Computed properties of Mo4As7P (P3m1)

This crystal was modelled from CrN2 (P-6m2) by replacing N by As, then replacing Cr by Mo, then replacing 12.5% of the As by P in an ordered pattern.

How was it computed?
r2SCAN: meta-GGA DFT (our DFT code), gave the structure
PBEsol: plane-wave DFT (our DFT code), relaxed for itself
PET-OMAD-S: machine-learned potential, relaxed for itself

Computing times, on virtual CPUs of a shared AMD EPYC server
Method | k-points | One run
r2SCAN (our DFT code) | 5×4×4 | 54 s on 1 CPU
PBEsol (our DFT code) | 5×4×4 | 28 s on 1 CPU
SCAN (VASP) | 5×4×4 | not given
HSE06 (VASP) | 3×2×2 | not given
PET-OMAD-S | n/a | under 1 s on 1 CPU
One run is the wall time to compute the 12-atom cell from scratch, at fixed geometry with those k-points, plus any analysis of its bands, orbitals and charges, which differs between methods.

The formation energy's elemental references include orthorhombic P.

Where are the atoms?
The crystal is trigonal, P3m1 (No. 156), with a = 6.917 Å, c = 5.412 Å. Its sites are P 1a (0, 0, 0.268); As 3d (0.5004, 0.0008, 0.281), 1a (0, 0, 0.703), 3d (0.0002, 0.5001, 0.725); Mo 3d (0.3248, 0.1624, 0.002), 1b (1/3, 2/3, 0.003).

What does the calculation predict?
Property | r2SCAN | PBEsol | PET-OMAD-S
Formation energy (eV/atom) | −0.267 | −0.241 | −0.147
Volume per atom (Å³) | 18.68 | 18.14 | 18.15
Bulk modulus (GPa) | n/a | 121 | 101
Shear modulus (GPa) | n/a | 58 | 36
Debye temperature from elasticity (K) | n/a | 359 | 287

It has no band gap in r2SCAN.

What is known of its stability?
At 0 K, r2SCAN finds no imaginary vibration at the zone centre. Its r2SCAN energy of mixing from MoAs2 and MoP2 in the P-6m2 structure is +7 meV/atom.